Relaxed structures: Ta4Mo

A uniaxial stress strained Ta4Mo along [11-20]. Positive strain is tensile. Indices refer to the conventional cell of the ordered crystal (R-3m). On the cubic axes of the simpler crystal in which Mo and Ta aren't told apart, [11-20] is of the type <110>. The atoms and the rest of the lattice relaxed, so that the only stress is the imposed one.

Ta4Mo (R-3m), relaxed in HISS (our DFT code):
{"group": "R-3m", "cell": {"a": 4.628, "c": 14.142}, "sites": [["Mo", "3a", 0, 0, 0], ["Ta", "6c", 0, 0, 0.1911], ["Ta", "6c", 0, 0, 0.3965]]}

Ta4Mo (R-3m), +0.75% uniaxial strain along [11-20], relaxed in r2SCAN (our DFT code):
{"group": "C2/m", "cell": {"a": 7.975, "b": 4.654, "c": 5.419, "beta": 119.44}, "sites": [["Mo", "2a", 0, 0, 0], ["Ta", "4i", 0.1032, 0.5, 0.809], ["Ta", "4i", 0.1939, 0, 0.5815]]}

Ta4Mo (R-3m), +0.75% uniaxial strain along [11-20], relaxed in PBEsol (our DFT code):
{"group": "C2/m", "cell": {"a": 7.913, "b": 4.618, "c": 5.385, "beta": 119.39}, "sites": [["Mo", "2a", 0, 0, 0], ["Ta", "4i", 0.1031, 0.5, 0.8088], ["Ta", "4i", 0.1948, 0, 0.5843]]}

Ta4Mo (R-3m), +0.75% uniaxial strain along [11-20], relaxed in OFR2 (VASP):
{"group": "C2/m", "cell": {"a": 7.934, "b": 4.631, "c": 5.398, "beta": 119.4}, "sites": [["Mo", "2a", 0, 0, 0], ["Ta", "4i", 0.1032, 0.5, 0.8089], ["Ta", "4i", 0.1945, 0, 0.5832]]}

Ta4Mo (R-3m), +0.75% uniaxial strain along [11-20], relaxed in HSE06 (our DFT code):
{"group": "C2/m", "cell": {"a": 7.971, "b": 4.654, "c": 5.425, "beta": 119.4}, "sites": [["Mo", "2a", 0, 0, 0], ["Ta", "4i", 0.1038, 0.5, 0.8104], ["Ta", "4i", 0.1922, 0, 0.5766]]}

Ta4Mo (R-3m), +0.75% uniaxial strain along [11-20], relaxed in HISS (our DFT code):
{"group": "C2/m", "cell": {"a": 7.985, "b": 4.662, "c": 5.411, "beta": 119.51}, "sites": [["Mo", "2a", 0, 0, 0], ["Ta", "4i", 0.1038, 0.5, 0.8102], ["Ta", "4i", 0.1911, 0, 0.5732]]}

Ta4Mo (R-3m), +1.5% uniaxial strain along [11-20], relaxed in r2SCAN (our DFT code):
{"group": "C2/m", "cell": {"a": 7.948, "b": 4.689, "c": 5.411, "beta": 119.46}, "sites": [["Mo", "2a", 0, 0, 0], ["Ta", "4i", 0.1034, 0.5, 0.8089], ["Ta", "4i", 0.1939, 0, 0.5814]]}

Ta4Mo (R-3m), +1.5% uniaxial strain along [11-20], relaxed in PBEsol (our DFT code):
{"group": "C2/m", "cell": {"a": 7.887, "b": 4.652, "c": 5.376, "beta": 119.42}, "sites": [["Mo", "2a", 0, 0, 0], ["Ta", "4i", 0.1033, 0.5, 0.8087], ["Ta", "4i", 0.1948, 0, 0.5842]]}

Ta4Mo (R-3m), +1.5% uniaxial strain along [11-20], relaxed in OFR2 (VASP):
{"group": "C2/m", "cell": {"a": 7.907, "b": 4.665, "c": 5.389, "beta": 119.42}, "sites": [["Mo", "2a", 0, 0, 0], ["Ta", "4i", 0.1034, 0.5, 0.8088], ["Ta", "4i", 0.1945, 0, 0.5832]]}

Ta4Mo (R-3m), +1.5% uniaxial strain along [11-20], relaxed in HSE06 (our DFT code):
{"group": "C2/m", "cell": {"a": 7.943, "b": 4.689, "c": 5.416, "beta": 119.39}, "sites": [["Mo", "2a", 0, 0, 0], ["Ta", "4i", 0.104, 0.5, 0.8103], ["Ta", "4i", 0.1922, 0, 0.5765]]}

Ta4Mo (R-3m), +1.5% uniaxial strain along [11-20], relaxed in HISS (our DFT code):
{"group": "C2/m", "cell": {"a": 7.959, "b": 4.697, "c": 5.402, "beta": 119.47}, "sites": [["Mo", "2a", 0, 0, 0], ["Ta", "4i", 0.1041, 0.5, 0.8101], ["Ta", "4i", 0.1912, 0, 0.5732]]}

Ta4Mo (R-3m), +2.25% uniaxial strain along [11-20], relaxed in r2SCAN (our DFT code):
{"group": "C2/m", "cell": {"a": 7.923, "b": 4.724, "c": 5.403, "beta": 119.47}, "sites": [["Mo", "2a", 0, 0, 0], ["Ta", "4i", 0.1036, 0.5, 0.8088], ["Ta", "4i", 0.1939, 0, 0.5814]]}

Ta4Mo (R-3m), +2.25% uniaxial strain along [11-20], relaxed in PBEsol (our DFT code):
{"group": "C2/m", "cell": {"a": 7.863, "b": 4.687, "c": 5.367, "beta": 119.44}, "sites": [["Mo", "2a", 0, 0, 0], ["Ta", "4i", 0.1035, 0.5, 0.8086], ["Ta", "4i", 0.1949, 0, 0.5841]]}

Ta4Mo (R-3m), +2.25% uniaxial strain along [11-20], relaxed in OFR2 (VASP):
{"group": "C2/m", "cell": {"a": 7.88, "b": 4.699, "c": 5.382, "beta": 119.45}, "sites": [["Mo", "2a", 0, 0, 0], ["Ta", "4i", 0.1035, 0.5, 0.8087], ["Ta", "4i", 0.1945, 0, 0.5832]]}

Ta4Mo (R-3m), +2.25% uniaxial strain along [11-20], relaxed in HSE06 (our DFT code):
{"group": "C2/m", "cell": {"a": 7.914, "b": 4.723, "c": 5.411, "beta": 119.42}, "sites": [["Mo", "2a", 0, 0, 0], ["Ta", "4i", 0.1043, 0.5, 0.8102], ["Ta", "4i", 0.1923, 0, 0.5765]]}

Ta4Mo (R-3m), +2.25% uniaxial strain along [11-20], relaxed in HISS (our DFT code):
{"group": "C2/m", "cell": {"a": 7.93, "b": 4.731, "c": 5.397, "beta": 119.44}, "sites": [["Mo", "2a", 0, 0, 0], ["Ta", "4i", 0.1043, 0.5, 0.8099], ["Ta", "4i", 0.1913, 0, 0.5731]]}

Ta4Mo (R-3m), +2.25% uniaxial strain along [11-20], other dimensions held, relaxed in r2SCAN (our DFT code):
{"group": "C2/m", "cell": {"a": 8.002, "b": 4.724, "c": 5.429, "beta": 119.43}, "sites": [["Mo", "2a", 0, 0, 0], ["Ta", "4i", 0.1034, 0.5, 0.8088], ["Ta", "4i", 0.1937, 0, 0.5808]]}

Ta4Mo (R-3m), +2.25% uniaxial strain along [11-20], other dimensions held, relaxed in PBEsol (our DFT code):
{"group": "C2/m", "cell": {"a": 7.939, "b": 4.687, "c": 5.395, "beta": 119.37}, "sites": [["Mo", "2a", 0, 0, 0], ["Ta", "4i", 0.1033, 0.5, 0.8086], ["Ta", "4i", 0.1946, 0, 0.5836]]}

Ta4Mo (R-3m), +2.25% uniaxial strain along [11-20], other dimensions held, relaxed in OFR2 (VASP):
{"group": "C2/m", "cell": {"a": 7.961, "b": 4.699, "c": 5.408, "beta": 119.39}, "sites": [["Mo", "2a", 0, 0, 0], ["Ta", "4i", 0.1033, 0.5, 0.8087], ["Ta", "4i", 0.1943, 0, 0.5826]]}

Ta4Mo (R-3m), +2.25% uniaxial strain along [11-20], other dimensions held, relaxed in HSE06 (our DFT code):
{"group": "C2/m", "cell": {"a": 8.001, "b": 4.723, "c": 5.432, "beta": 119.4}, "sites": [["Mo", "2a", 0, 0, 0], ["Ta", "4i", 0.104, 0.5, 0.81], ["Ta", "4i", 0.192, 0, 0.5756]]}

Ta4Mo (R-3m), +2.25% uniaxial strain along [11-20], other dimensions held, relaxed in HISS (our DFT code):
{"group": "C2/m", "cell": {"a": 8.015, "b": 4.731, "c": 5.419, "beta": 119.54}, "sites": [["Mo", "2a", 0, 0, 0], ["Ta", "4i", 0.104, 0.5, 0.8096], ["Ta", "4i", 0.191, 0, 0.5723]]}
